Relaxed structures: LuScMn2O6

In LuScMn2O6, every Lu atom was replaced by In, La or Er. Each began in the structure of LuScMn2O6, and the atoms and the lattice relaxed within its symmetry.

LaScMn2O6 (P-3m1), held on the lattice of LuScMn2O6, spin-polarized, relaxed in PBEsol (VASP):
{"group": "P-3m1", "cell": {"a": 3.407, "c": 11.242}, "sites": [["La", "1a", 0, 0, 0], ["Mn", "2d", "1/3", "2/3", 0.2682], ["O", "2c", 0, 0, 0.2732], ["O", "2d", "1/3", "2/3", 0.104], ["O", "2d", "1/3", "2/3", 0.4292], ["Sc", "1b", 0, 0, 0.5]]}
